Relaxed structures: ZnGeP2

In ZnGeP2, one P atom in 16 was replaced by Si or Se. All runs used one cell of 32 atoms, in which the atoms and the lattice relaxed.

ZnGeP2 (I-42d), relaxed in r2SCAN+rVV10:
{"group": "I-42d", "cell": {"a": 5.434, "c": 10.684}, "sites": [["Ge", "4b", 0, 0, 0.5], ["P", "8d", 0.246, 0.75, 0.625], ["Zn", "4a", 0, 0, 0]]}

Si substituting for P in ZnGeP2 (I-42d), 1 in 16, spin-polarized, relaxed in r2SCAN:
32
Lattice="5.4351 -5.4434 -0.0133 -5.4351 -5.4434 0.0133 0.0262 5.4434 -10.8086" pbc="T T T"
Ge -2.681 2.716 -10.798
Zn 0.027 5.418 -10.789
P -4.012 -1.393 -9.459
P 1.418 -1.339 -9.481
P -1.333 1.343 -9.475
P -1.342 -4.089 -9.445
Zn 0.008 -2.659 -8.144
Ge -2.715 0.019 -8.127
Ge 2.748 0.001 -8.099
Zn 0.021 2.717 -8.111
Si 1.375 -4.04 -6.759
P -1.357 -1.344 -6.757
P 4.107 -1.344 -6.76
P 1.375 1.333 -6.759
Ge 0.03 -5.424 -5.377
Zn -2.706 -2.727 -5.393
Zn 2.742 -2.659 -5.374
Ge 0.002 0.001 -5.418
P 4.092 -4.089 -4.073
P 1.327 -6.836 -4.045
P -1.352 -4.1 -4.029
P 1.333 -1.339 -4.036
Ge 0.003 -8.189 -2.689
Zn 2.723 -5.468 -2.728
Zn -2.722 -5.434 -2.658
Ge -0.004 -2.727 -2.706
P 1.374 -4.072 -1.389
P -1.356 -6.845 -1.348
P -4.085 -4.072 -1.306
P -1.356 -1.389 -1.348
Zn 0.011 -5.434 -0.037
Ge 2.721 -2.745 -0.02

Si substituting for P in ZnGeP2 (I-42d), 1 in 16, spin-polarized, relaxed in PBEsol:
32
Lattice="5.4137 -5.42 -0.0118 -5.4137 -5.42 0.0118 0.0231 5.42 -10.7843" pbc="T T T"
Ge -2.672 2.704 -10.771
Zn 0.024 5.392 -10.762
P 1.397 -1.331 -9.46
P -1.316 1.335 -9.452
P -1.327 -4.072 -9.425
P -4.01 -1.387 -9.436
Zn 0 -2.646 -8.132
Ge -2.709 0.022 -8.105
Ge 2.736 0 -8.079
Zn 0.019 2.705 -8.093
Si 1.368 -3.997 -6.743
P -1.356 -1.351 -6.744
P 4.092 -1.351 -6.743
P 1.368 1.341 -6.743
Ge 0.031 -5.398 -5.37
Zn -2.697 -2.715 -5.382
Zn 2.736 -2.646 -5.355
Ge 0 0 -5.408
P 4.063 -4.072 -4.061
P 1.332 -6.807 -4.039
P -1.362 -4.085 -4.023
P 1.338 -1.331 -4.026
Ge 0.004 -8.157 -2.682
Zn -2.713 -5.411 -2.65
Zn 2.712 -5.448 -2.724
Ge -0.006 -2.716 -2.703
P 1.368 -4.068 -1.391
P -1.351 -6.804 -1.345
P -4.069 -4.068 -1.299
P -1.351 -1.37 -1.345
Zn 0.012 -5.411 -0.04
Ge 2.708 -2.737 -0.02

Si substituting for P in ZnGeP2 (I-42d), 1 in 16, spin-polarized, relaxed in r2SCAN+rVV10:
32
Lattice="5.4173 -5.4257 -0.0131 -5.4173 -5.4257 0.0131 0.0258 5.4257 -10.777" pbc="T T T"
Ge -2.672 2.708 -10.765
Zn 0.026 5.4 -10.757
P 1.411 -1.333 -9.454
P -1.335 -4.076 -9.417
P -4.001 -1.389 -9.431
P -1.326 1.338 -9.447
Zn 0.007 -2.649 -8.122
Ge -2.707 0.02 -8.103
Ge 2.74 0.001 -8.075
Zn 0.021 2.708 -8.087
Si 1.37 -4.022 -6.739
P -1.353 -1.342 -6.738
P 4.094 -1.342 -6.74
P 1.37 1.331 -6.739
Ge 0.03 -5.406 -5.362
Zn -2.697 -2.718 -5.378
Zn 2.733 -2.649 -5.356
Ge 0.001 0.001 -5.403
P 4.076 -4.076 -4.061
P 1.325 -6.815 -4.034
P -1.35 -4.087 -4.018
P 1.33 -1.333 -4.024
Ge 0.003 -8.163 -2.681
Zn 2.715 -5.452 -2.721
Ge -0.004 -2.718 -2.699
Zn -2.714 -5.417 -2.649
P 1.37 -4.061 -1.387
P -1.351 -6.821 -1.344
P -4.072 -4.061 -1.301
P -1.351 -1.382 -1.344
Zn 0.011 -5.417 -0.039
Ge 2.712 -2.738 -0.02

Se substituting for P in ZnGeP2 (I-42d), 1 in 16, relaxed in r2SCAN:
32
Lattice="5.4947 -5.4326 -0.056 -5.4947 -5.4326 0.056 0.1111 5.4326 -10.8231" pbc="T T T"
Zn 0.109 -5.445 -10.782
P -1.142 1.393 -9.56
P 1.526 -1.37 -9.506
P -1.301 -4.1 -9.439
P -3.923 -1.357 -9.443
Zn 0.054 -2.64 -8.186
Ge -2.463 0.006 -8.231
Ge 2.819 0.007 -8.135
Zn 0.138 2.774 -8.115
Se 1.443 -4.19 -6.778
P -1.276 -1.359 -6.752
P 4.162 -1.359 -6.805
P 1.443 1.332 -6.778
Zn -2.746 -2.659 -5.385
Zn 2.832 -2.64 -5.371
Ge 0.067 0.007 -5.422
Ge -0.145 -5.426 -5.27
P 1.314 -6.789 -4.057
P 4.187 -4.1 -4.118
P 1.36 -1.37 -4.05
P -1.467 -4.039 -3.94
Zn 2.777 -5.445 -2.775
Ge 0.014 -8.17 -2.694
Ge -0.005 -2.72 -2.692
Zn -2.791 -5.448 -2.596
P 1.423 -4.065 -1.425
P -1.36 -6.838 -1.339
P -4.143 -4.065 -1.253
P -1.36 -1.371 -1.339
Zn 0.072 -5.448 -0.082
Ge -2.714 -2.72 0.014
Ge 2.761 -2.737 -0.04

Se substituting for P in ZnGeP2 (I-42d), 1 in 16, relaxed in PBEsol:
32
Lattice="5.4725 -5.4106 -0.0545 -5.4725 -5.4106 0.0545 0.108 5.4106 -10.7923" pbc="T T T"
Zn 0.104 -5.424 -10.752
P 1.505 -1.364 -9.479
P -1.126 1.389 -9.53
P -1.283 -4.082 -9.413
P -3.925 -1.351 -9.416
Zn 0.053 -2.629 -8.161
Ge -2.456 0.004 -8.206
Ge 2.806 0.009 -8.113
Zn 0.135 2.764 -8.091
Se 1.436 -4.164 -6.759
P 4.146 -1.367 -6.789
P 1.436 1.34 -6.759
P -1.274 -1.367 -6.729
Zn -2.736 -2.646 -5.372
Zn 2.818 -2.629 -5.357
Ge 0.065 0.009 -5.405
Ge -0.145 -5.407 -5.257
P 4.154 -4.082 -4.104
P 1.324 -6.761 -4.047
P 1.366 -1.364 -4.039
P -1.476 -4.021 -3.933
Zn 2.768 -5.424 -2.765
Ge 0.013 -8.136 -2.687
Ge -0.004 -2.711 -2.684
Zn -2.781 -5.427 -2.591
P 1.419 -4.062 -1.419
P -1.355 -6.796 -1.335
P -4.128 -4.062 -1.251
P -1.355 -1.355 -1.335
Zn 0.072 -5.427 -0.08
Ge -2.705 -2.711 0.014
Ge 2.751 -2.725 -0.038

Se substituting for P in ZnGeP2 (I-42d), 1 in 16, relaxed in r2SCAN+rVV10:
32
Lattice="5.4786 -5.4081 -0.0567 -5.4786 -5.4081 0.0567 0.1124 5.4081 -10.7915" pbc="T T T"
Zn 0.11 -5.42 -10.75
P 1.52 -1.368 -9.477
P -1.129 1.391 -9.533
P -1.294 -4.083 -9.411
P -3.911 -1.347 -9.414
Zn 0.058 -2.635 -8.158
Ge -2.448 0.008 -8.211
Ge 2.811 0.007 -8.113
Zn 0.141 2.767 -8.089
Se 1.44 -4.182 -6.759
P 4.151 -1.354 -6.786
P 1.44 1.329 -6.759
P -1.271 -1.354 -6.732
Zn -2.74 -2.641 -5.372
Zn 2.821 -2.635 -5.36
Ge 0.069 0.007 -5.405
Ge -0.15 -5.4 -5.25
P 4.174 -4.083 -4.107
P 1.312 -6.755 -4.047
P 1.359 -1.368 -4.041
P -1.47 -4.018 -3.928
Zn 2.77 -5.42 -2.768
Ge 0.014 -8.132 -2.687
Ge -0.005 -2.708 -2.684
Zn -2.786 -5.425 -2.588
P 1.421 -4.048 -1.421
P -1.356 -6.804 -1.335
P -1.356 -1.362 -1.335
P -4.132 -4.048 -1.249
Zn 0.074 -5.425 -0.082
Ge -2.706 -2.708 0.014
Ge 2.754 -2.724 -0.039

Se substituting for P in ZnGeP2 (I-42d), 1 in 16, relaxed in HSE06:
32
Lattice="5.5181 -5.4498 -0.057 -5.5181 -5.4498 0.057 0.1131 5.4498 -10.8523" pbc="T T T"
Zn 0.111 -5.461 -10.807
P -1.157 1.399 -9.59
P -1.323 -4.112 -9.46
P -3.92 -1.361 -9.47
P 1.549 -1.376 -9.531
Ge -2.468 0.009 -8.259
Zn 0.063 -2.656 -8.201
Ge 2.83 0.007 -8.157
Zn 0.139 2.786 -8.135
Se 1.45 -4.236 -6.797
P -1.278 -1.345 -6.773
P 4.178 -1.345 -6.821
P 1.45 1.322 -6.797
Zn -2.757 -2.663 -5.402
Zn 2.837 -2.656 -5.392
Ge 0.071 0.007 -5.437
Ge -0.149 -5.441 -5.278
P 1.302 -6.811 -4.067
P 4.223 -4.112 -4.134
P 1.352 -1.376 -4.062
P -1.46 -4.05 -3.947
Zn 2.79 -5.461 -2.787
Ge 0.014 -8.197 -2.701
Ge -0.005 -2.726 -2.698
Zn -2.805 -5.466 -2.597
P 1.431 -4.06 -1.432
P -1.365 -6.879 -1.342
P -4.162 -4.06 -1.253
P -1.365 -1.388 -1.342
Zn 0.074 -5.466 -0.087
Ge -2.726 -2.726 0.013
Ge 2.773 -2.747 -0.04
